Tetragonal GeIn2Te4 from first principles

This crystal was modelled from GeSb2Te4 (I-4m2) by replacing Sb by In.

r2SCAN: meta-GGA DFT (VASP), gave the structure
PBEsol: plane-wave DFT (GPAW), relaxed for itself
PET-OMAD-S: machine-learned potential, relaxed for itself
LDA: plane-wave DFT (VASP), at the r2SCAN geometry

Computing times, on virtual CPUs of a shared Intel Xeon server
Method | k-points | One run
r2SCAN (VASP) | 8×8×8 | not given
PBEsol (GPAW) | 8×8×8 | 2.4 min on 4 CPUs
LDA (VASP) | 8×8×8 | not given
LAK (VASP) | 8×8×8 | not given
PET-OMAD-S | n/a | under 1 s on 1 CPU
One run is the wall time to compute the 7-atom cell from scratch, at fixed geometry with those k-points, plus any analysis of its bands, orbitals and charges, which differs between methods.

A machine-learned potential finds that this structure, once disturbed, distorts and gains at least 52 meV per atom. The density of states is a broadened average over interpolated bands, and can be 20% or more from the value at the Fermi level itself.

The crystal is tetragonal (I-4m2). Its primitive cell in extended XYZ format, in Å:
7
Lattice="-3.0245 3.0245 5.8596 3.0245 -3.0245 5.8596 3.0245 3.0245 -5.8596" pbc="T T T"
Ge 0 0 0
In 0 0 5.86
In 3.025 0 2.93
Te 3.025 0 5.852
Te 0 0 2.897
Te 3.025 0 0.007
Te 0 0 8.822

At 0 K, PET-OMAD-S finds it unstable, with imaginary vibration at the zone centre (down to 70i cm⁻¹).

Method | Formation energy (eV/atom) | Volume per atom (Å³) | Density of states at E_F (states/eV per atom)
r2SCAN | −0.172 | 30.63 | 0.52
PBEsol | −0.109 | 29.30 | 0.55
PET-OMAD-S | −0.118 | 29.47 | n/a
LDA | n/a | n/a | 0.61

It has no band gap in r2SCAN, and the states at the Fermi level are mainly Te p.